Computed properties of Mn2Co2N (Cmmm)

The starting structure is that of Fe4N (P-43m), with Fe replaced by equal parts of Mn and Co in one ordered arrangement.

We optimised the atoms and lattice with plane-wave PBEsol, keeping the symmetry. We then ran the hybrid HSE06 on the result. For comparison we relaxed it with the machine-learned potential PET-OMat-S.

Computing times, on virtual CPUs of a shared Intel Xeon (Granite Rapids) server
Method | k-points | One run
PBEsol | 9×9×13 | 3.4 min on 1 CPU
HSE06 | 5×5×7 | 1.7 min on 4 CPUs
PET-OMat-S | n/a | under 1 s on 1 CPU
One run is the wall time to compute the 5-atom cell from scratch, at fixed geometry with those k-points, plus any analysis of its bands, orbitals and charges, which differs between methods.

The density of states is a broadened average over interpolated bands, and can be 20% or more from the value at the Fermi level itself. The formation energy's elemental references include antiferromagnetic fcc Mn. Bulk Mn2Co2N was computed with parallel spins. At its relaxed geometry under PBEsol, one antiparallel start ends about 65 meV per magnetic atom higher, and no other order was tried. The k-mesh alone can make changes of about 3% in the density of states, so its trend here is hardly resolved.

The crystal is orthorhombic (Cmmm). Its primitive cell in fractional coordinates:
a, b, c = 4.259, 4.259, 2.752 Å; α, β, γ = 90°, 90°, 97.08°
N 0 0 0.2
Mn 0.7639 0.7639 0.7
Mn 0.2361 0.2361 0.7
Co 0.7095 0.2905 0.2
Co 0.2905 0.7095 0.2

At 0 K, PET-OMat-S finds no imaginary vibration in a supercell of 80 atoms.

Property | Method and value
Formation energy (eV/atom) | PBEsol gives −0.160, PET-OMat-S gives −0.120
Spin moment per atom (μB) | PBEsol gives 1.32, HSE06 gives 1.80
Volume per atom (Å³) | PBEsol gives 9.91, PET-OMat-S gives 10.23
Bulk modulus (GPa) | PET-OMat-S gives 164
Density of states at E_F (states/eV per atom) | PBEsol gives 0.72

It has no band gap in PBEsol, and the states at the Fermi level are mainly Co d and Mn d.